Relaxed structures: AlGeP

In AlGeP, one Ge atom in 8 (next to 1 Al and 3 Ge) was replaced by In, Sn or Pb. All runs used one cell of 24 atoms, in which the atoms and the lattice relaxed.

In substituting for Ge (next to 1 Al and 3 Ge) in AlGeP (P3m1), 1 in 8, relaxed in r2SCAN (VASP):
{"group": "P3m1", "cell": {"a": 7.848, "c": 9.79}, "sites": [["Al", "1a", 0, 0, 0.0185], ["Al", "1c", "2/3", "1/3", 0.3169], ["Al", "3d", 0.0003, 0.5001, 0.9985], ["Al", "3d", 0.1687, 0.3375, 0.3271], ["Ge", "1b", "1/3", "2/3", 0.6528], ["Ge", "3d", 0.3413, 0.1706, 0.6406], ["Ge", "3d", 0.5014, 0.0028, 0.7398], ["In", "1a", 0, 0, 0.7551], ["P", "1b", "1/3", "2/3", 0.4122], ["P", "1c", "2/3", "1/3", 0.0763], ["P", "3d", 0.1693, 0.3386, 0.0864], ["P", "3d", 0.3367, 0.1684, 0.4005]]}

In substituting for Ge (next to 1 Al and 3 Ge) in AlGeP (P3m1), 1 in 8, relaxed in PBEsol (Quantum ESPRESSO):
{"group": "P3m1", "cell": {"a": 7.834, "c": 9.779}, "sites": [["Al", "1a", 0, 0, 0.0196], ["Al", "1c", "2/3", "1/3", 0.3168], ["Al", "3d", 0.0001, 0.5001, 0.998], ["Al", "3d", 0.169, 0.3379, 0.3271], ["Ge", "1b", "1/3", "2/3", 0.6536], ["Ge", "3d", 0.34, 0.17, 0.6404], ["Ge", "3d", 0.5017, 0.0034, 0.7398], ["In", "1a", 0, 0, 0.7561], ["P", "1b", "1/3", "2/3", 0.4131], ["P", "1c", "2/3", "1/3", 0.0762], ["P", "3d", 0.1696, 0.3391, 0.0862], ["P", "3d", 0.3364, 0.1682, 0.4002]]}

Sn substituting for Ge (next to 1 Al and 3 Ge) in AlGeP (P3m1), 1 in 8, relaxed in r2SCAN (VASP):
{"group": "P3m1", "cell": {"a": 7.892, "c": 9.691}, "sites": [["Al", "1a", 0, 0, 0.0155], ["Al", "1c", "2/3", "1/3", 0.3207], ["Al", "3d", 0.1679, 0.3357, 0.3276], ["Al", "3d", 0.5002, 0.0005, 0.9984], ["Ge", "1b", "1/3", "2/3", 0.6528], ["Ge", "3d", 0.3448, 0.1724, 0.6458], ["Ge", "3d", 0.5007, 0.0014, 0.7391], ["P", "1b", "1/3", "2/3", 0.4089], ["P", "1c", "2/3", "1/3", 0.0774], ["P", "3d", 0.1685, 0.3371, 0.0838], ["P", "3d", 0.3356, 0.1678, 0.402], ["Sn", "1a", 0, 0, 0.7449]]}

Sn substituting for Ge (next to 1 Al and 3 Ge) in AlGeP (P3m1), 1 in 8, relaxed in PBEsol (Quantum ESPRESSO):
{"group": "P3m1", "cell": {"a": 7.885, "c": 9.676}, "sites": [["Al", "1a", 0, 0, 0.0161], ["Al", "1c", "2/3", "1/3", 0.3207], ["Al", "3d", 0.168, 0.3359, 0.3277], ["Al", "3d", 0.5003, 0.0006, 0.9983], ["Ge", "1b", "1/3", "2/3", 0.6532], ["Ge", "3d", 0.3446, 0.1723, 0.6456], ["Ge", "3d", 0.5007, 0.0015, 0.7391], ["P", "1b", "1/3", "2/3", 0.4093], ["P", "1c", "2/3", "1/3", 0.0772], ["P", "3d", 0.1687, 0.3374, 0.0837], ["P", "3d", 0.3355, 0.1677, 0.4017], ["Sn", "1a", 0, 0, 0.7454]]}

Pb substituting for Ge (next to 1 Al and 3 Ge) in AlGeP (P3m1), 1 in 8, relaxed in r2SCAN (VASP):
{"group": "P3m1", "cell": {"a": 7.906, "c": 9.712}, "sites": [["Al", "1a", 0, 0, 0.0231], ["Al", "1c", "2/3", "1/3", 0.3194], ["Al", "3d", 0.1683, 0.3366, 0.3281], ["Al", "3d", 0.5006, 0.0011, 0.9974], ["Ge", "1b", "1/3", "2/3", 0.6533], ["Ge", "3d", 0.3468, 0.1734, 0.6438], ["Ge", "3d", 0.5011, 0.0022, 0.7379], ["P", "1b", "1/3", "2/3", 0.4099], ["P", "1c", "2/3", "1/3", 0.0765], ["P", "3d", 0.1693, 0.3385, 0.0845], ["P", "3d", 0.336, 0.168, 0.4007], ["Pb", "1a", 0, 0, 0.7513]]}

Pb substituting for Ge (next to 1 Al and 3 Ge) in AlGeP (P3m1), 1 in 8, relaxed in PBEsol (Quantum ESPRESSO):
{"group": "P3m1", "cell": {"a": 7.899, "c": 9.697}, "sites": [["Al", "1a", 0, 0, 0.0246], ["Al", "1c", "2/3", "1/3", 0.3196], ["Al", "3d", 0.1684, 0.3369, 0.3281], ["Al", "3d", 0.5007, 0.0013, 0.997], ["Ge", "1b", "1/3", "2/3", 0.6538], ["Ge", "3d", 0.3463, 0.1732, 0.6436], ["Ge", "3d", 0.5012, 0.0023, 0.7377], ["P", "1b", "1/3", "2/3", 0.4104], ["P", "1c", "2/3", "1/3", 0.0765], ["P", "3d", 0.1696, 0.3392, 0.0843], ["P", "3d", 0.3357, 0.1679, 0.4004], ["Pb", "1a", 0, 0, 0.7523]]}
